Relaxed structures: LaPdAuAg

One point defect at a time was put into LaPdAuAg: Pd vacancy; Au vacancy. The perfect cell has 32 atoms. Its lattice was held, and the atoms relaxed.

LaPdAuAg (R3m), relaxed in PBEsol:
{"group": "R3m", "cell": {"a": 4.609, "c": 14.022}, "sites": [["Ag", "3a", 0, 0, 0.5103], ["Au", "3a", 0, 0, 0.7828], ["La", "3a", 0, 0, 0.0002], ["Pd", "3a", 0, 0, 0.2124]]}

A neutral Pd vacancy in LaPdAuAg (R3m), 32-atom cell, relaxed in r2SCAN:
{"group": "R3m", "cell": {"a": 9.302, "c": 28.572}, "sites": [["Ag", "3a", 0, 0, 0.255], ["Ag", "3a", 0, 0, 0.7533], ["Ag", "9b", 0.0016, 0.5008, 0.7568], ["Ag", "9b", 0.0117, 0.5058, 0.2572], ["Au", "3a", 0, 0, 0.3938], ["Au", "3a", 0, 0, 0.8905], ["Au", "9b", 0.001, 0.5005, 0.3884], ["Au", "9b", 0.0027, 0.5013, 0.8917], ["La", "3a", 0, 0, 0.5041], ["La", "3a", 0, 0, 0.9991], ["La", "9b", 0.0039, 0.502, 0.4986], ["La", "9b", 0.0144, 0.5072, 0.0009], ["Pd", "3a", 0, 0, 0.1059], ["Pd", "9b", 0.0001, 0.5001, 0.107], ["Pd", "9b", 0.0031, 0.5016, 0.6044]]}

A neutral Pd vacancy in LaPdAuAg (R3m), 32-atom cell, relaxed in PBEsol:
{"group": "R3m", "cell": {"a": 9.218, "c": 28.044}, "sites": [["Ag", "3a", 0, 0, 0.2569], ["Ag", "3a", 0, 0, 0.7536], ["Ag", "9b", 0.0016, 0.5008, 0.7562], ["Ag", "9b", 0.0117, 0.5058, 0.2562], ["Au", "3a", 0, 0, 0.3947], ["Au", "3a", 0, 0, 0.8906], ["Au", "9b", 0.0008, 0.5004, 0.3889], ["Au", "9b", 0.0045, 0.5022, 0.8918], ["La", "3a", 0, 0, 0.5047], ["La", "3a", 0, 0, 0.999], ["La", "9b", 0.0036, 0.5018, 0.4987], ["La", "9b", 0.0126, 0.5063, 0.0008], ["Pd", "3a", 0, 0, 0.1056], ["Pd", "9b", 0.0004, 0.5002, 0.1068], ["Pd", "9b", 0.0039, 0.5019, 0.6044]]}

A neutral Au vacancy in LaPdAuAg (R3m), 32-atom cell, relaxed in r2SCAN:
{"group": "R3m", "cell": {"a": 9.302, "c": 28.572}, "sites": [["Ag", "3a", 0, 0, 0.2555], ["Ag", "3a", 0, 0, 0.7557], ["Ag", "9b", 0.1675, 0.3349, 0.0887], ["Ag", "9b", 0.17, 0.3401, 0.5865], ["Au", "3a", 0, 0, 0.3911], ["Au", "9b", 0.1674, 0.3349, 0.2256], ["Au", "9b", 0.1685, 0.3371, 0.7241], ["La", "3a", 0, 0, 0.5007], ["La", "3a", 0, 0, 0.9938], ["La", "9b", 0.1685, 0.337, 0.3342], ["La", "9b", 0.1702, 0.3405, 0.8332], ["Pd", "3a", 0, 0, 0.1062], ["Pd", "3a", 0, 0, 0.6082], ["Pd", "9b", 0.1676, 0.3352, 0.4424], ["Pd", "9b", 0.1678, 0.3356, 0.9386]]}

A neutral Au vacancy in LaPdAuAg (R3m), 32-atom cell, relaxed in PBEsol:
{"group": "R3m", "cell": {"a": 9.218, "c": 28.044}, "sites": [["Ag", "3a", 0, 0, 0.2511], ["Ag", "3a", 0, 0, 0.7516], ["Ag", "9b", 0.1675, 0.335, 0.0895], ["Ag", "9b", 0.1702, 0.3405, 0.5871], ["Au", "3a", 0, 0, 0.3924], ["Au", "9b", 0.1681, 0.3363, 0.2259], ["Au", "9b", 0.1692, 0.3385, 0.7246], ["La", "3a", 0, 0, 0.5012], ["La", "3a", 0, 0, 0.9937], ["La", "9b", 0.1674, 0.3348, 0.3344], ["La", "9b", 0.1684, 0.3368, 0.8335], ["Pd", "3a", 0, 0, 0.1054], ["Pd", "3a", 0, 0, 0.6083], ["Pd", "9b", 0.1685, 0.337, 0.4421], ["Pd", "9b", 0.1689, 0.3379, 0.9389]]}
